Trigonal SnAgIn2 from first principles

SnAgIn2 was derived from PdAgIn2 (P3m1; itself made from In by substitution) by replacing Pd by Sn.

Our DFT code relaxed the cell in r2SCAN, with our DFT code's soft PAW datasets, plane waves to 500 eV, Gaussian smearing of 0.1 eV. A copy was also relaxed with PBEsol (our DFT code) and the machine-learned potential PET-OMat-S.

Computing times, on virtual CPUs of a shared Intel Xeon (Granite Rapids) server
Method | k-points | One run
r2SCAN (our DFT code) | 14×14×5 | 2.4 min on 1 CPU
r2SCAN (VASP) | 14×14×5 | not given
PBEsol (our DFT code) | 14×14×5 | 94 s on 1 CPU
r2SCAN+SOC (our DFT code) | 14×14×5 | 4.7 min on 2 CPUs
PET-OMat-S | n/a | under 1 s on 1 CPU
One run is the wall time to compute the 4-atom cell from scratch, at fixed geometry with those k-points, plus any analysis of its bands, orbitals and charges, which differs between methods.

The density of states is a broadened average over interpolated bands, and can be 20% or more from the value at the Fermi level itself. The Fermi velocity is from interpolated bands, which at times puts it 10 to 20% too low.

Property | r2SCAN | PBEsol | PET-OMat-S
Formation energy (eV/atom) | 0.088 | 0.025 | 0.026
Volume per atom (Å³) | 23.96 | 23.18 | 25.20
Density of states at E_F (states/eV per atom) | 0.37 | 0.40 | n/a
Highest phonon at Γ (cm⁻¹) | n/a | 138 | 120
Mean Fermi velocity (10⁵ m/s) | 10.3 | 9.7 | n/a

It has no band gap in r2SCAN.

At 0 K, PBEsol finds no imaginary vibration at the zone centre, though PET-OMat-S finds almost no stiffness against one strain. In r2SCAN it is unstable against its elements.

Trigonal, P3m1 (No. 156), with a = 3.356 Å, c = 9.829 Å
Sn 1a (0, 0, 0.477)
Ag 1b (1/3, 2/3, 0.247)
In 1a (0, 0, 0.023), 1c (2/3, 1/3, 0.753)